Relaxed structures: Pb5S3Se2

The amount of Ag in Pb5S3Se2 was varied, by putting it in place of one Pb atom (next to 6 S) in cells of 40 and 10 atoms. In each cell the atoms and the lattice relaxed.

Pb5S3Se2 (R-3m), relaxed in LDA (SIESTA):
{"group": "R-3m", "cell": {"a": 4.218, "c": 51.616}, "sites": [["Pb", "3a", 0, 0, 0], ["Pb", "6c", 0, 0, 0.199], ["Pb", "6c", 0, 0, 0.4032], ["S", "3b", 0, 0, 0.5], ["S", "6c", 0, 0, 0.102], ["Se", "6c", 0, 0, 0.2985]]}

Ag substituting for Pb (next to 6 S) in Pb5S3Se2 (R-3m), 5% Ag, relaxed in PBEsol (VASP):
{"group": "R3m", "cell": {"a": 8.387, "c": 51.633}, "sites": [["Ag", "3a", 0, 0, 0.3014], ["Pb", "3a", 0, 0, 0.0963], ["Pb", "3a", 0, 0, 0.5007], ["Pb", "3a", 0, 0, 0.697], ["Pb", "3a", 0, 0, 0.9052], ["Pb", "9b", 0.0011, 0.5006, 0.5004], ["Pb", "9b", 0.0049, 0.5025, 0.9043], ["Pb", "9b", 0.1667, 0.3335, 0.6343], ["Pb", "9b", 0.1674, 0.3348, 0.4298], ["Pb", "9b", 0.1693, 0.3385, 0.0309], ["S", "3a", 0, 0, 0.3979], ["S", "3a", 0, 0, 0.6019], ["S", "3a", 0, 0, 0.9999], ["S", "9b", 0.0021, 0.5011, 0.3974], ["S", "9b", 0.0105, 0.5053, 0.9985], ["S", "9b", 0.1718, 0.3436, 0.9368], ["Se", "3a", 0, 0, 0.2015], ["Se", "3a", 0, 0, 0.7985], ["Se", "9b", 0.0002, 0.5001, 0.7985], ["Se", "9b", 0.1675, 0.3349, 0.5355]]}

Ag substituting for Pb (next to 6 S) in Pb5S3Se2 (R-3m), 5% Ag, relaxed in LDA (SIESTA):
{"group": "R3m", "cell": {"a": 8.365, "c": 51.41}, "sites": [["Ag", "3a", 0, 0, 0.6988], ["Pb", "3a", 0, 0, 0.0944], ["Pb", "3a", 0, 0, 0.3033], ["Pb", "3a", 0, 0, 0.4992], ["Pb", "3a", 0, 0, 0.9039], ["Pb", "9b", 0.001, 0.5005, 0.9037], ["Pb", "9b", 0.0045, 0.5022, 0.3023], ["Pb", "9b", 0.1668, 0.3337, 0.0323], ["Pb", "9b", 0.1674, 0.3348, 0.8329], ["Pb", "9b", 0.1692, 0.3384, 0.4289], ["S", "3a", 0, 0, 0.3979], ["S", "3a", 0, 0, 0.602], ["S", "3a", 0, 0, 0], ["S", "9b", 0.0127, 0.5064, 0.3962], ["S", "9b", 0.1678, 0.3355, 0.9361], ["S", "9b", 0.1729, 0.3457, 0.3351], ["Se", "3a", 0, 0, 0.2015], ["Se", "3a", 0, 0, 0.7984], ["Se", "9b", 0.0022, 0.5011, 0.7977], ["Se", "9b", 0.1667, 0.3334, 0.5349]]}

Ag substituting for Pb (next to 6 S) in Pb5S3Se2 (R-3m), 20% Ag, relaxed in PBEsol (VASP):
10
Lattice="-2.0714 3.5877 0 2.0714 3.5877 0 2.0714 -1.1959 -16.5879" pbc="T T T"
Pb 0 2.392 -16.48
Se 2.071 3.588 -14.648
Pb 2.071 1.196 -12.766
S 0 2.392 -11.192
Ag 2.071 3.588 -9.901
S 2.071 1.196 -8.617
Pb 0 2.392 -7.042
S 2.071 3.588 -5.262
Pb 0 4.784 -3.592
Se 0 2.392 -1.732

Ag substituting for Pb (next to 6 S) in Pb5S3Se2 (R-3m), 20% Ag, relaxed in LDA (SIESTA):
10
Lattice="-2.0709 3.5869 0 2.0709 3.5869 0 2.0709 -1.1956 -16.4432" pbc="T T T"
Pb 0 2.391 -16.331
Se 2.071 3.587 -14.509
Pb 2.071 1.196 -12.635
S 0 2.391 -11.066
Ag 2.071 3.587 -9.81
S 2.071 1.196 -8.566
Pb 0 2.391 -6.992
S 2.071 3.587 -5.235
Pb 0 4.783 -3.572
Se 0 2.391 -1.722
